BiTeH (P-1)

BiTeH was built from InTeH (P-1) by replacing In by Ga, then replacing Ga by Bi.

rVV10: plane-wave DFT (our DFT code), gave the structure
r2SCAN+rVV10: meta-GGA DFT (VASP), relaxed for itself
LDA: plane-wave DFT (GPAW), relaxed for itself

Computing times, on virtual CPUs of a shared AMD EPYC server
Method | k-points | One run
rVV10 (our DFT code) | 6×6×2 | 31 s on 1 CPU
LDA (GPAW) | 6×6×2 | not given
r2SCAN+rVV10 (VASP) | 6×6×2 | not given
TASK (VASP) | 6×6×2 | not given
HSE06 (VASP) | 3×3×1 | not given
One run is the wall time to compute the 6-atom cell from scratch, at fixed geometry with those k-points, plus any analysis of its bands, orbitals and charges, which differs between methods.

An atom moved by 1.0 Å as the cell relaxed, so its bonds may not be those that it was built with. The cell's proportions changed by 74% as it relaxed. The relaxed crystal lies within 0.1 Å of the higher symmetry C2/m. In a test of crystals so near a higher symmetry, about one in twenty had stopped over 1 meV per atom short of its minimum. The geometry comes from the rVV10 functional, which tends to make lattice constants too large, by up to about 3%.

Property | Method and value
Formation energy (eV/atom) | rVV10 gives −0.022, r2SCAN+rVV10 gives −0.045
Volume per atom (Å³) | rVV10 gives 30.02, r2SCAN+rVV10 gives 29.29, LDA gives 27.17
Bulk modulus (GPa) | rVV10 gives 19, r2SCAN+rVV10 gives 20
Shear modulus (GPa) | rVV10 gives 10, r2SCAN+rVV10 gives 12
Highest TO phonon at Γ (cm⁻¹) | rVV10 gives 4214, r2SCAN+rVV10 gives 4311, LDA gives 3971

It has no band gap in rVV10.

At 0 K, rVV10 finds it unstable, with imaginary vibration at the zone centre (down to 26i cm⁻¹), though LDA finds no imaginary vibration at the zone centre.

The crystal is triclinic (P-1). Its primitive cell in POSCAR format:
BiTeH
1.0
4.187 -1.1288 0.0432
1.1246 4.1873 -0.0165
0.2022 0.2177 9.5794
H Bi Te
2 2 2
Direct
0.0633 0.0593 0.9954
0.9367 0.9407 0.0046
0.0101 0.0098 0.3373
0.9899 0.9902 0.6627
0.4845 0.4847 0.7475
0.5155 0.5153 0.2525